Relaxed structures: Mg2Pd

Films of Mg2Pd with (101) faces were cut to different thicknesses. Each has the bulk's composition, and bare surfaces. The in-plane lattice was held at the bulk's, and all atoms relaxed.

The (101) surface of Mg2Pd (I4/mcm), 4.2 Å film, relaxed in r2SCAN:
6
Lattice="5.2867 -0.0068 0 -1.5043 5.0681 0 0 0 15.6992" pbc="T T F"
Mg 3.369 3.008 6.517
Mg 1 0.785 6.909
Pd 0.646 3.462 6.96
Pd 2.342 2.192 8.739
Mg 1.988 4.87 8.79
Mg -0.381 2.647 9.182

The (101) surface of Mg2Pd (I4/mcm), 4.2 Å film, relaxed in PBEsol:
6
Lattice="5.2762 0 0 -1.4948 5.06 0 0 0 15.6992" pbc="T T F"
Mg 3.368 3.028 6.509
Mg 1.014 0.784 6.895
Pd 0.657 3.452 6.968
Pd 2.332 2.199 8.731
Mg 1.975 4.868 8.805
Mg -0.378 2.623 9.19

The (101) surface of Mg2Pd (I4/mcm), 6.3 Å film, relaxed in r2SCAN:
9
Lattice="5.2867 -0.0068 0 -1.5043 5.0681 0 0 0 17.7979" pbc="T T F"
Mg 3.357 2.875 6.555
Pd 0.643 3.409 6.905
Mg 0.956 0.744 6.979
Mg 2.032 4.954 8.586
Pd 2.224 2.24 8.899
Mg -0.406 2.833 9.212
Mg 1.147 0.601 10.819
Pd 3.792 1.056 10.892
Mg 2.511 3.507 11.243

The (101) surface of Mg2Pd (I4/mcm), 6.3 Å film, relaxed in PBEsol:
9
Lattice="5.2762 0 0 -1.4948 5.06 0 0 0 17.7979" pbc="T T F"
Mg 3.361 2.876 6.549
Pd 0.66 3.391 6.917
Mg 0.97 0.733 6.971
Mg 2.036 4.948 8.58
Pd 2.222 2.241 8.899
Mg -0.405 2.829 9.218
Mg 1.131 0.613 10.827
Pd 3.768 1.068 10.88
Mg 2.509 3.513 11.249

The (101) surface of Mg2Pd (I4/mcm), 8.4 Å film, relaxed in r2SCAN:
12
Lattice="5.2867 -0.0068 0 -1.5043 5.0681 0 0 0 19.8966" pbc="T T F"
Mg 3.384 2.923 6.54
Pd 0.667 3.437 6.916
Mg 0.984 0.763 6.975
Mg 2.05 4.984 8.624
Pd 2.25 2.256 8.872
Mg -0.405 2.846 9.225
Mg 1.105 0.575 10.672
Pd 3.737 1.158 11.025
Mg 2.433 3.498 11.273
Mg -0.284 2.658 12.922
Pd -1.471 5.051 12.98
Mg 2.603 0.491 13.356

The (101) surface of Mg2Pd (I4/mcm), 8.4 Å film, relaxed in PBEsol:
12
Lattice="5.2762 0 0 -1.4948 5.06 0 0 0 19.8966" pbc="T T F"
Mg 3.393 2.947 6.539
Pd 0.688 3.431 6.937
Mg 1.014 0.767 6.955
Mg 2.062 4.986 8.626
Pd 2.253 2.263 8.876
Mg -0.4 2.836 9.236
Mg 1.103 0.581 10.661
Pd 3.726 1.155 11.021
Mg 2.422 3.491 11.27
Mg -0.311 2.651 12.942
Pd -1.48 5.046 12.959
Mg 2.587 0.47 13.357

The (101) surface of Mg2Pd (I4/mcm), 10.5 Å film, relaxed in r2SCAN:
15
Lattice="5.2867 -0.0068 0 -1.5043 5.0681 0 0 0 21.9953" pbc="T T F"
Mg 3.366 2.905 6.535
Pd 0.646 3.42 6.903
Mg 0.963 0.749 6.959
Mg 2.031 4.966 8.606
Pd 2.233 2.237 8.869
Mg -0.416 2.833 9.219
Mg 1.086 0.567 10.716
Pd 3.732 1.132 10.998
Mg 2.435 3.502 11.28
Mg -0.252 2.711 12.776
Pd 5.217 0.007 13.127
Mg 2.604 0.593 13.389
Mg 2.645 3.436 15.036
Pd 0.009 3.896 15.092
Mg 0.249 1.29 15.46

The (101) surface of Mg2Pd (I4/mcm), 10.5 Å film, relaxed in PBEsol:
15
Lattice="5.2762 0 0 -1.4948 5.06 0 0 0 21.9953" pbc="T T F"
Mg 3.378 2.91 6.538
Mg 0.99 0.738 6.948
Pd 0.671 3.4 6.926
Mg 2.043 4.956 8.613
Pd 2.238 2.233 8.879
Mg -0.408 2.814 9.23
Mg 1.084 0.562 10.712
Pd 3.721 1.129 10.998
Mg 2.43 3.499 11.283
Mg -0.264 2.706 12.765
Pd 5.2 0.019 13.117
Mg 2.591 0.603 13.383
Mg 2.625 3.459 15.047
Pd -0.008 3.907 15.069
Mg 0.25 1.304 15.458
